TiSTe (P-6m2)

TiSTe was built from ReSTe (P-6m2; itself made from MoS2 by substitution) by replacing Re by Ti.

How was it computed?
Structure relaxed by PBE+D3(BJ) in our DFT code. Also run on that structure: the hybrid HSE06 (our DFT code) and LDA (GPAW).

Computing times, on virtual CPUs of a shared Intel Xeon (Granite Rapids) server
Method | k-points | One run
PBE+D3(BJ) (our DFT code) | 13×13×3 | 2.1 min on 1 CPU
LDA (GPAW) | 13×13×3 | not given
TPSS (VASP) | 13×13×3 | not given
HSE06 (our DFT code) | 7×7×2 | 9.1 min on 2 CPUs
One run is the wall time to compute the 6-atom cell from scratch, at fixed geometry with those k-points, plus any analysis of its bands, orbitals and charges, which differs between methods.

The density of states is a broadened average over interpolated bands, and can be 20% or more from the value at the Fermi level itself. PBE+D3(BJ): This metal's shear constants change too much with the k-mesh or smearing to give. The formation energy's elemental references include the S8 molecule. The spins were started parallel, and another order may lie lower.

What does the calculation predict?
Formation energy (eV/atom): PBE+D3(BJ) gives −0.898
Spin moment per atom (μB): PBE+D3(BJ) gives 0.04, HSE06 gives 0.12, LDA gives 0.00
Volume per atom (Å³): PBE+D3(BJ) gives 21.42
Density of states at E_F (states/eV per atom): PBE+D3(BJ) gives 0.76, LDA gives 0.83

It has no band gap in PBE+D3(BJ), and the states at the Fermi level are mainly Ti d and Te p.

Where are the atoms?
{"space_group": "P-6m2 (No. 187)", "abc_angstrom": [3.412, 3.412, 12.746], "angles": [90, 90, 120], "sites": [["S", "2i", 0.6667, 0.3333, 0.3844], ["Te", "2h", 0.3333, 0.6667, 0.1508], ["Ti", "1e", 0.6667, 0.3333, 0], ["Ti", "1d", 0.3333, 0.6667, 0.5]]}